Tetragonal MgScGa2 from first principles

MgScGa2 was derived from MgScGe2 (P4/mmm) by replacing Ge by Ga.

How was it computed?
Our DFT code relaxed the cell in r2SCAN, with our DFT code's soft PAW datasets, plane waves to 500 eV, Gaussian smearing of 0.1 eV. A copy was also relaxed with the hybrid HSE06 (our DFT code).

Computing times, on virtual CPUs of a shared AMD EPYC server
Method | k-points | One run
r2SCAN (our DFT code) | 9×9×10 | 27 s on 1 CPU
MS-B86bl (VASP) | 9×9×10 | not given
r2SCAN+D3(BJ)-ATM (our DFT code) | 9×9×10 | 63 s on 1 CPU
HSE06 (our DFT code) | 7×7×8 | 40 s on 2 CPUs
HISS (our DFT code) | 7×7×8 | 46 s on 2 CPUs
One run is the wall time to compute the 4-atom cell from scratch, at fixed geometry with those k-points, plus any analysis of its bands, orbitals and charges, which differs between methods.

The plasma energy is the unscreened one, from the bands' slopes on the Fermi surface, which was sampled on a fine grid of its own, and not on the k-mesh. It is not the plasmon's energy, which is shifted by transitions between bands. Among metals that have been measured, Drude fits to optical data mostly come within 10% of such values for simple and noble metals. They are up to about 40% lower for transition metals and their compounds, and lower still for strongly correlated ones. The mean over directions is a root mean square. The product ρλ of resistivity and mean free path follows from the Fermi surface alone, which was sampled on a fine grid of its own, and not on the k-mesh. It assumes one mean free path λ for all electrons, and gives neither ρ nor λ by itself. The smaller it is, the less resistivity a thin film's or wire's surfaces add. As a guide to real films it is rough: among metals that have been measured, fits to resistivity against thickness match it for some, and are larger for most, at times tenfold. The mean over directions is a harmonic one. HSE06 tends to make a metal's bands too wide and its moments too large, so a GGA is often nearer to measurement.

What does the calculation predict?
Formation energy (eV/atom): r2SCAN gives −0.502, HSE06 gives −0.496
Volume per atom (Å³): r2SCAN gives 17.94, HSE06 gives 18.11
Drude plasma energy (mean over directions), in eV: r2SCAN gives 5.49
Resistivity times mean free path, ρλ (mean over directions), in 10⁻¹⁶ Ω m²: r2SCAN gives 14.74

It has no band gap in r2SCAN, and the states at the Fermi level are mainly Sc d and Ga p. It has none in HSE06 or HISS either.

What is known of its stability?
At 0 K, r2SCAN finds no imaginary vibration at the zone centre, though PBEsol in our DFT code finds an imaginary vibration in a supercell of 576 atoms, which may only come from too few k-points.

Where are the atoms?
The crystal is tetragonal (P4/mmm). Its primitive cell in extended XYZ format, in Å:
4
Lattice="4.2187 0 0 0 4.2187 0 0 0 4.0318" pbc="T T T"
Mg 2.109 2.109 0
Sc 0 0 0
Ga 0 2.109 2.016
Ga 2.109 0 2.016